Relaxed structures: Ti2VCN2

In Ti2VCN2, one V atom in 5 was replaced by Ni or Mo. All runs used one cell of 30 atoms, in which the atoms and the lattice relaxed.

Ti2VCN2 (I4/mmm), relaxed in HSE06:
{"group": "I4/mmm", "cell": {"a": 2.936, "c": 12.753}, "sites": [["C", "2b", 0, 0, 0.5], ["N", "4e", 0, 0, 0.1681], ["Ti", "4e", 0, 0, 0.3398], ["V", "2a", 0, 0, 0]]}

Ni substituting for V in Ti2VCN2 (I4/mmm), 1 in 5, relaxed in r2SCAN:
30
Lattice="-5.8981 2.9491 -0.0001 -2.9488 -5.8978 -0.0001 -1.4746 4.4235 6.4686" pbc="T T T"
V -2.99 -3.057 0.01
V -6.005 -2.909 0.01
C -4.424 -1.476 0.004
V -2.843 -0.043 0.01
V -5.858 0.105 0.01
Ti -4.424 -1.476 2.046
Ti -7.394 -1.493 2.082
Ti -7.353 1.489 2.082
Ti -4.441 1.493 2.082
Ti -1.459 1.452 2.082
N -5.895 -2.956 2.151
N -2.944 -2.947 2.151
N -5.904 -0.006 2.151
N -2.954 0.004 2.151
N -5.899 2.947 2.315
N -4.424 -1.476 4.172
N -7.37 1.468 4.323
N -4.42 1.476 4.323
N -7.378 4.418 4.323
N -4.428 4.426 4.323
Ti -8.858 0.016 4.377
Ti -5.889 -0.019 4.377
Ti -2.967 -0.012 4.377
Ti -5.899 2.947 4.427
Ti -2.932 2.957 4.377
Ni -4.425 -1.477 6.281
C -5.88 -0.035 6.467
C -8.881 2.929 6.467
C -2.917 2.966 6.467
C -5.917 5.929 6.467

Ni substituting for V in Ti2VCN2 (I4/mmm), 1 in 5, relaxed in PBEsol:
30
Lattice="-5.8646 2.9322 0 -2.9323 -5.8646 0.0001 -1.4661 4.3983 6.3985" pbc="T T T"
C -4.378 -4.432 0.002
V -2.968 -3.005 0.012
V -5.936 -2.9 0.012
C -7.363 -1.489 0.002
C -4.399 -1.468 0.006
C -1.435 -1.447 0.002
V -2.862 -0.037 0.012
V -5.831 0.069 0.012
C -4.421 1.496 0.002
Ti -4.399 -1.468 2.038
N -5.863 -2.94 2.126
N -2.927 -2.932 2.126
Ti -7.346 -1.483 2.079
N -5.871 -0.005 2.126
N -2.936 0.004 2.126
Ti -1.453 1.449 2.079
Ti -7.317 1.478 2.079
Ti -4.414 1.479 2.079
N -5.865 2.93 2.273
N -4.399 -1.468 4.137
Ti -8.806 0.011 4.309
Ti -5.858 -0.015 4.309
Ti -2.946 -0.01 4.309
N -7.329 1.46 4.284
N -4.395 1.467 4.284
Ti -2.92 2.938 4.309
N -7.336 4.393 4.284
N -4.402 4.4 4.284
Ti -5.865 2.93 4.368
Ni -4.399 -1.467 6.165

Mo substituting for V in Ti2VCN2 (I4/mmm), 1 in 5, relaxed in r2SCAN:
{"group": "I4/m", "cell": {"a": 6.644, "c": 12.814}, "sites": [["C", "2b", 0, 0, 0.5], ["C", "8h", 0.1024, 0.3059, 0], ["Mo", "2a", 0, 0, 0], ["N", "4e", 0, 0, 0.1706], ["N", "16i", 0.1002, 0.3003, 0.3327], ["Ti", "4e", 0, 0, 0.3393], ["Ti", "16i", 0.1004, 0.3008, 0.1617], ["V", "8h", 0.0984, 0.2993, 0.5]]}

Mo substituting for V in Ti2VCN2 (I4/mmm), 1 in 5, relaxed in PBEsol:
{"group": "I4/m", "cell": {"a": 6.609, "c": 12.685}, "sites": [["C", "2b", 0, 0, 0.5], ["C", "8h", 0.1019, 0.306, 0], ["Mo", "2a", 0, 0, 0], ["N", "4e", 0, 0, 0.1702], ["N", "16i", 0.1002, 0.3002, 0.3332], ["Ti", "4e", 0, 0, 0.3381], ["Ti", "16i", 0.1006, 0.301, 0.1629], ["V", "8h", 0.0984, 0.2987, 0.5]]}

Mo substituting for V in Ti2VCN2 (I4/mmm), 1 in 5, relaxed in HSE06:
{"group": "I4/m", "cell": {"a": 6.592, "c": 12.781}, "sites": [["C", "2b", 0, 0, 0.5], ["C", "8h", 0.1038, 0.3072, 0], ["Mo", "2a", 0, 0, 0], ["N", "4e", 0, 0, 0.1713], ["N", "16i", 0.1001, 0.3001, 0.3318], ["Ti", "4e", 0, 0, 0.3412], ["Ti", "16i", 0.0995, 0.3003, 0.1608], ["V", "8h", 0.1026, 0.3018, 0.5]]}
